Relaxed structures: Al2NP

In Al2NP, one P atom in 7 was replaced by C, Ge or Te. All runs used one cell of 28 atoms, in which the atoms and the lattice relaxed.

C substituting for P in Al2NP (R3m), 1 in 7, spin-polarized, relaxed in PBE (Quantum ESPRESSO):
{"group": "R3", "cell": {"a": 9.044, "c": 17.316}, "sites": [["Al", "3a", 0, 0, 0.0086], ["Al", "3a", 0, 0, 0.515], ["Al", "9b", 0.0408, 0.2078, 0.1754], ["Al", "9b", 0.0445, 0.2384, 0.6519], ["Al", "9b", 0.1424, 0.7121, 0.9871], ["Al", "9b", 0.1462, 0.7128, 0.5189], ["C", "3a", 0, 0, 0.1249], ["N", "3a", 0, 0, 0.624], ["N", "9b", 0.0456, 0.233, 0.2876], ["N", "9b", 0.1441, 0.7149, 0.6281], ["P", "9b", 0.0465, 0.2409, 0.7877], ["P", "9b", 0.1403, 0.7162, 0.1224]]}

Ge substituting for P in Al2NP (R3m), 1 in 7, relaxed in PBE (Quantum ESPRESSO):
{"group": "R3", "cell": {"a": 9.113, "c": 17.824}, "sites": [["Al", "3a", 0, 0, 0.517], ["Al", "3a", 0, 0, 0.9813], ["Al", "9b", 0.0468, 0.2377, 0.1871], ["Al", "9b", 0.0493, 0.2386, 0.6552], ["Al", "9b", 0.1416, 0.7178, 0.5148], ["Al", "9b", 0.1421, 0.7146, 0.9877], ["Ge", "3a", 0, 0, 0.1156], ["N", "3a", 0, 0, 0.6248], ["N", "9b", 0.048, 0.2405, 0.2939], ["N", "9b", 0.1401, 0.7154, 0.622], ["P", "9b", 0.0513, 0.2406, 0.7887], ["P", "9b", 0.1467, 0.7199, 0.121]]}

Te substituting for P in Al2NP (R3m), 1 in 7, relaxed in PBE (Quantum ESPRESSO):
{"group": "R3", "cell": {"a": 9.288, "c": 17.718}, "sites": [["Al", "3a", 0, 0, 0.0266], ["Al", "3a", 0, 0, 0.4835], ["Al", "9b", 0.0468, 0.8065, 0.1519], ["Al", "9b", 0.0489, 0.8104, 0.6795], ["Al", "9b", 0.123, 0.4025, 0.48], ["Al", "9b", 0.1459, 0.4294, 0.0112], ["N", "3a", 0, 0, 0.3747], ["N", "9b", 0.0463, 0.8077, 0.0436], ["N", "9b", 0.1409, 0.4256, 0.3737], ["P", "9b", 0.0447, 0.8102, 0.545], ["P", "9b", 0.1447, 0.4318, 0.877], ["Te", "3a", 0, 0, 0.8792]]}
